Crystal record: SnGe4Se3Te2 (I4mm)

The starting structure is that of GeSe (Fm-3m), with 2/5 of the Se replaced by Te and 1/5 of the Ge replaced by Sn in one ordered arrangement.

VASP relaxed the cell in r2SCAN, with PBE PAW potentials (Ge_d, Se, Sn_d, Te), a 500 eV cutoff, Gaussian smearing of 0.02 eV. That geometry also served for the hybrid HSEsol (VASP). A copy was also relaxed with PBEsol (VASP).

Computing times, on virtual CPUs of a shared Intel Xeon server
Method | k-points | One run
r2SCAN (VASP) | 7×7×7 | 3.5 min on 4 CPUs
PBEsol (VASP) | 7×7×7 | 3 min on 2 CPUs
LAK (VASP) | 7×7×7 | 6.2 min on 1 CPU
HSEsol (VASP) | 4×4×4 | 5.1 min on 12 CPUs
One run is the wall time to compute the 10-atom cell from scratch, at fixed geometry with those k-points, plus any analysis of its bands, orbitals and charges, which differs between methods.

A machine-learned potential finds that this structure, once disturbed, distorts and gains at least 12 meV per atom. Spin-orbit coupling is left out of the properties listed below, though the crystal holds Te.

The crystal is tetragonal (I4mm). Its primitive cell in POSCAR format:
SnGe4Se3Te2
1.0
-2.9332 0 2.9332
2.9332 0 2.9332
-2.9332 15.0472 0
Ge Se Sn Te
4 3 1 2
Direct
0.9968 0.0032 0.0064
0.7876 0.2124 0.4248
0.1969 0.8031 0.6063
0.5912 0.4088 0.8175
0.9117 0.0883 0.1765
0.7033 0.2967 0.5933
0.506 0.494 0.988
0.4008 0.5992 0.1985
0.3012 0.6988 0.3977
0.1045 0.8955 0.791

Sn has 5 Se at 2.95 to 3.17 and 1 Te at 3.00 Å.

Property | r2SCAN | HSEsol | PBEsol
Band gap (eV) | 0.38 | 0.56 | 0.18
Formation energy (eV/atom) | −0.126 | n/a | −0.194
Volume per atom (Å³) | 25.89 | n/a | 24.78
Harmonic-mean electron mass (m_e) | 0.179 | n/a | n/a
Harmonic-mean hole mass (m_e) | 0.13 | n/a | n/a

In r2SCAN the gap is indirect; the valence edge is mainly Te p and Ge s.

At 0 K, the machine-learned potential MACE-MPA-0 finds it unstable, with imaginary vibration at the zone centre (down to 79i cm⁻¹).